Relaxed structures: Sr3Ga4

Films of Sr3Ga4 with (010) faces were cut to different thicknesses. Each has the bulk's composition, and bare surfaces. The in-plane lattice was held at the bulk's, and all atoms relaxed.

Sr3Ga4 (Immm), relaxed in PBEsol:
{"group": "Immm", "cell": {"a": 4.299, "b": 4.702, "c": 19.357}, "sites": [["Ga", "4i", 0, 0, 0.436], ["Ga", "4j", 0, 0.5, 0.1339], ["Sr", "2a", 0, 0, 0], ["Sr", "4j", 0, 0.5, 0.3165]]}

The (010) surface of Sr3Ga4 (Immm), 4.7 Å film, relaxed in r2SCAN:
14
Lattice="19.4789 0 0 0 4.3281 0 0 0 15.3528" pbc="T T F"
Sr 9.739 2.164 5.449
Sr 5.244 0 6.112
Sr 14.235 0 6.112
Ga 7.139 2.164 7.249
Ga 12.34 2.164 7.249
Ga 8.387 0 7.285
Ga 11.092 0 7.285
Ga 2.601 0 8.104
Ga 16.878 0 8.104
Ga 1.352 2.164 8.068
Ga 18.127 2.164 8.068
Sr 4.496 2.164 9.241
Sr 14.983 2.164 9.241
Sr 0 0 9.904

The (010) surface of Sr3Ga4 (Immm), 4.7 Å film, relaxed in PBEsol:
14
Lattice="19.3576 0 0 0 4.2986 0 0 0 15.3528" pbc="T T F"
Sr 9.679 2.149 5.552
Sr 5.258 0 6.138
Sr 14.1 0 6.138
Ga 7.09 2.149 7.344
Ga 12.267 2.149 7.344
Ga 8.345 0 7.383
Ga 11.013 0 7.383
Ga 2.589 0 8.009
Ga 16.769 0 8.009
Ga 1.334 2.149 7.97
Ga 18.023 2.149 7.97
Sr 4.421 2.149 9.215
Sr 14.937 2.149 9.215
Sr 0 0 9.801

The (010) surface of Sr3Ga4 (Immm), 7.1 Å film, relaxed in r2SCAN:
21
Lattice="19.4789 0 0 0 4.3281 0 0 0 17.7056" pbc="T T F"
Ga 1.261 2.164 6.458
Ga 18.218 2.164 6.458
Sr 5.958 0 6.614
Sr 13.521 0 6.614
Ga 2.55 0 6.693
Ga 16.929 0 6.693
Sr 9.739 2.164 6.785
Sr 0 0 8.853
Ga 8.463 0 8.853
Ga 11.016 0 8.853
Sr 3.533 2.164 8.853
Ga 7.02 2.164 8.853
Ga 12.459 2.164 8.853
Sr 15.946 2.164 8.853
Sr 9.739 2.164 10.921
Ga 2.55 0 11.013
Ga 16.929 0 11.013
Sr 5.958 0 11.092
Sr 13.521 0 11.092
Ga 1.261 2.164 11.248
Ga 18.218 2.164 11.248

The (010) surface of Sr3Ga4 (Immm), 7.1 Å film, relaxed in PBEsol:
21
Lattice="19.3576 0 0 0 4.2986 0 0 0 17.7056" pbc="T T F"
Ga 1.256 2.149 6.528
Ga 18.102 2.149 6.528
Sr 5.928 0 6.652
Sr 13.43 0 6.652
Ga 2.566 0 6.759
Ga 16.792 0 6.759
Sr 9.679 2.149 6.806
Sr 0 0 8.853
Ga 8.412 0 8.853
Ga 10.946 0 8.853
Sr 3.553 2.149 8.853
Ga 6.975 2.149 8.853
Ga 12.382 2.149 8.853
Sr 15.805 2.149 8.853
Ga 2.566 0 10.946
Ga 16.792 0 10.946
Sr 9.679 2.149 10.899
Sr 5.928 0 11.053
Sr 13.43 0 11.053
Ga 1.256 2.149 11.178
Ga 18.102 2.149 11.178

The (010) surface of Sr3Ga4 (Immm), 9.4 Å film, relaxed in r2SCAN:
28
Lattice="19.4789 0 0 0 4.3281 0 0 0 20.0584" pbc="T T F"
Sr 9.739 2.164 6.399
Sr 5.709 0 6.511
Sr 13.77 0 6.511
Ga 1.245 2.164 6.813
Ga 18.234 2.164 6.813
Ga 2.449 0 7.055
Ga 17.029 0 7.055
Ga 8.457 0 8.334
Ga 11.022 0 8.334
Ga 7.058 2.164 8.442
Ga 12.421 2.164 8.442
Sr 3.502 2.164 9.185
Sr 15.977 2.164 9.185
Sr 0 0 9.356
Sr 9.739 2.164 10.702
Sr 6.237 0 10.874
Sr 13.242 0 10.874
Ga 2.681 0 11.617
Ga 16.798 0 11.617
Ga 1.282 2.164 11.725
Ga 18.197 2.164 11.725
Ga 7.29 2.164 13.004
Ga 12.189 2.164 13.004
Ga 8.494 0 13.245
Ga 10.984 0 13.245
Sr 4.031 2.164 13.547
Sr 15.448 2.164 13.547
Sr 0 0 13.659

The (010) surface of Sr3Ga4 (Immm), 9.4 Å film, relaxed in PBEsol:
28
Lattice="19.3576 0 0 0 4.2986 0 0 0 20.0584" pbc="T T F"
Sr 9.679 2.149 6.474
Sr 5.698 0 6.569
Sr 13.66 0 6.569
Ga 1.24 2.149 6.861
Ga 18.117 2.149 6.861
Ga 2.468 0 7.101
Ga 16.89 0 7.101
Ga 8.404 0 8.384
Ga 10.954 0 8.384
Ga 7.005 2.149 8.5
Ga 12.352 2.149 8.5
Sr 3.507 2.149 9.185
Sr 15.85 2.149 9.185
Sr 0 0 9.334
Sr 9.679 2.149 10.725
Sr 6.172 0 10.874
Sr 13.186 0 10.874
Ga 2.673 0 11.558
Ga 16.684 0 11.558
Ga 1.275 2.149 11.675
Ga 18.083 2.149 11.675
Ga 7.211 2.149 12.957
Ga 12.147 2.149 12.957
Ga 8.439 0 13.197
Ga 10.919 0 13.197
Sr 3.981 2.149 13.489
Sr 15.376 2.149 13.489
Sr 0 0 13.585

The (010) surface of Sr3Ga4 (Immm), 11.8 Å film, relaxed in r2SCAN:
35
Lattice="19.4789 0 0 0 4.3281 0 0 0 22.4112" pbc="T T F"
Ga 1.271 2.164 6.49
Ga 18.208 2.164 6.49
Sr 5.94 0 6.609
Sr 13.539 0 6.609
Ga 2.547 0 6.748
Ga 16.932 0 6.748
Sr 9.739 2.164 6.74
Ga 7.077 2.164 8.72
Ga 12.402 2.164 8.72
Ga 8.481 0 8.79
Ga 10.998 0 8.79
Sr 0 0 8.886
Sr 3.575 2.164 8.924
Sr 15.904 2.164 8.924
Ga 2.611 0 11.206
Sr 6.223 0 11.206
Sr 13.256 0 11.206
Ga 16.868 0 11.206
Ga 1.227 2.164 11.206
Sr 9.739 2.164 11.206
Ga 18.251 2.164 11.206
Sr 0 0 13.525
Sr 3.575 2.164 13.487
Sr 15.904 2.164 13.487
Ga 8.481 0 13.621
Ga 10.998 0 13.621
Ga 7.077 2.164 13.692
Ga 12.402 2.164 13.692
Ga 2.547 0 15.663
Ga 16.932 0 15.663
Sr 9.739 2.164 15.671
Sr 5.94 0 15.802
Sr 13.539 0 15.802
Ga 1.271 2.164 15.921
Ga 18.208 2.164 15.921

The (010) surface of Sr3Ga4 (Immm), 11.8 Å film, relaxed in PBEsol:
35
Lattice="19.3576 0 0 0 4.2986 0 0 0 22.4112" pbc="T T F"
Ga 1.267 2.149 6.618
Ga 18.09 2.149 6.618
Sr 5.908 0 6.682
Sr 13.449 0 6.682
Sr 9.679 2.149 6.805
Ga 2.558 0 6.858
Ga 16.799 0 6.858
Ga 8.426 0 8.834
Ga 10.932 0 8.834
Ga 7.026 2.149 8.772
Ga 12.331 2.149 8.772
Sr 0 0 8.931
Sr 3.586 2.149 8.974
Sr 15.772 2.149 8.974
Ga 2.611 0 11.206
Sr 6.173 0 11.206
Sr 13.184 0 11.206
Ga 16.746 0 11.206
Ga 1.226 2.149 11.206
Sr 9.679 2.149 11.206
Ga 18.132 2.149 11.206
Sr 3.586 2.149 13.437
Sr 15.772 2.149 13.437
Sr 0 0 13.48
Ga 8.426 0 13.577
Ga 10.932 0 13.577
Ga 7.026 2.149 13.639
Ga 12.331 2.149 13.639
Ga 2.558 0 15.553
Ga 16.799 0 15.553
Sr 9.679 2.149 15.606
Sr 5.908 0 15.729
Sr 13.449 0 15.729
Ga 1.267 2.149 15.794
Ga 18.09 2.149 15.794
